Relaxed structures: Cu2GaAlO4

Biaxial strain was applied to Cu2GaAlO4 in the (0001) plane. Positive strain is tensile. The atoms and the rest of the lattice relaxed, so that the only stress is the imposed one.

Cu2GaAlO4 (P-3m1), -1.2% biaxial strain in the (0001) plane, relaxed in PBEsol (VASP):
{"group": "P-3m1", "cell": {"a": 2.877, "c": 11.42}, "sites": [["Al", "1a", 0, 0, 0], ["Cu", "2d", "1/3", "2/3", 0.2463], ["Ga", "1b", 0, 0, 0.5], ["O", "2d", "1/3", "2/3", 0.0839], ["O", "2d", "1/3", "2/3", 0.4082]]}

Cu2GaAlO4 (P-3m1), +1.2% biaxial strain in the (0001) plane, relaxed in PBEsol (VASP):
{"group": "P-3m1", "cell": {"a": 2.947, "c": 11.316}, "sites": [["Al", "1a", 0, 0, 0], ["Cu", "2d", "1/3", "2/3", 0.2465], ["Ga", "1b", 0, 0, 0.5], ["O", "2d", "1/3", "2/3", 0.0829], ["O", "2d", "1/3", "2/3", 0.4096]]}

Cu2GaAlO4 (P-3m1), +2.4% biaxial strain in the (0001) plane, relaxed in PBEsol (VASP):
{"group": "P-3m1", "cell": {"a": 2.981, "c": 11.264}, "sites": [["Al", "1a", 0, 0, 0], ["Cu", "2d", "1/3", "2/3", 0.2466], ["Ga", "1b", 0, 0, 0.5], ["O", "2d", "1/3", "2/3", 0.0824], ["O", "2d", "1/3", "2/3", 0.4104]]}

Cu2GaAlO4 (P-3m1), +2.4% biaxial strain in the (0001) plane, other dimensions held, relaxed in PBEsol (VASP):
{"group": "P-3m1", "cell": {"a": 2.981, "c": 11.368}, "sites": [["Al", "1a", 0, 0, 0], ["Cu", "2d", "1/3", "2/3", 0.2466], ["Ga", "1b", 0, 0, 0.5], ["O", "2d", "1/3", "2/3", 0.0826], ["O", "2d", "1/3", "2/3", 0.4101]]}
